Relaxed structures: Ta3V3GaGe

Biaxial strain was applied to Ta3V3GaGe in the (10-10) plane. Positive strain is tensile. Indices refer to the conventional cell of the ordered crystal (R3). On the cubic axes of the simpler crystal in which V and Ta aren't told apart, (10-10) is of the type {211}. The atoms and the rest of the lattice relaxed, so that the only stress is the imposed one.

Ta3V3GaGe (R3), -1.5% biaxial strain in the (10-10) plane, relaxed in PBEsol (VASP):
8
Lattice="0.0014 -2.7605 4.1192 -3.4592 -2.7828 -2.0751 3.4577 -2.7828 -2.0728" pbc="T T T"
Ta -0.852 -3.493 -2.575
V 1.645 -4.862 -2.088
Ta -0.851 -6.241 -1.584
V -2.584 -4.894 -0.448
Ga -0.006 -4.087 -0.027
Ge -0.009 -0.076 0.012
Ta -1.691 -3.464 2.051
V 0.888 -4.807 2.483

Ta3V3GaGe (R3), -0.75% biaxial strain in the (10-10) plane, relaxed in PBEsol (VASP):
8
Lattice="0.0004 -2.7883 4.0888 -3.485 -2.8007 -2.0534 3.4846 -2.8007 -2.0527" pbc="T T T"
Ta -0.869 -3.508 -2.552
V 1.662 -4.896 -2.066
Ta -0.862 -6.288 -1.563
V -2.6 -4.919 -0.445
Ga -0.003 -4.122 -0.016
Ge -0.004 -0.071 0.007
Ta -1.712 -3.493 2.041
V 0.905 -4.868 2.479

Ta3V3GaGe (R3), +0.75% biaxial strain in the (10-10) plane, relaxed in PBEsol (VASP):
8
Lattice="0.0012 -2.8493 4.0156 -3.538 -2.8336 -1.9978 3.5369 -2.8336 -1.9958" pbc="T T T"
V 1.732 -4.971 -2.006
V -2.61 -4.933 -0.446
Ta 1.751 -6.384 0.023
Ga 0.002 -4.196 0.019
Ge 0.002 -0.062 -0.008
Ta 2.63 -3.563 0.501
Ta -0.906 -6.381 1.522
V 0.937 -5.001 2.491

Ta3V3GaGe (R3), +1.5% biaxial strain in the (10-10) plane, relaxed in PBEsol (VASP):
8
Lattice="-0.0013 -2.8856 3.9833 -3.5631 -2.8472 -1.9634 3.5645 -2.8472 -1.9657" pbc="T T T"
V 0.946 -2.179 -1.482
V -2.632 -4.951 -0.454
Ta 1.728 -6.445 0.035
Ga 0.003 -4.235 0.043
V -1.767 -2.129 0.015
Ge 0.002 -0.057 -0.016
Ta 2.642 -3.605 0.516
Ta -0.922 -6.428 1.531

Ta3V3GaGe (R3), +1.5% biaxial strain in the (10-10) plane, other dimensions held, relaxed in PBEsol (VASP):
8
Lattice="0 -2.86 4.0543 -3.5638 -2.86 -2.0271 3.5638 -2.86 -2.0271" pbc="T T T"
V 1.728 -5.014 -2.042
V -2.625 -4.978 -0.453
Ta 1.77 -6.431 0.007
Ga 0.001 -4.225 0.007
Ge 0.002 -0.063 -0.007
Ta 2.652 -3.584 0.497
Ta -0.913 -6.427 1.522
V 0.948 -5.028 2.495
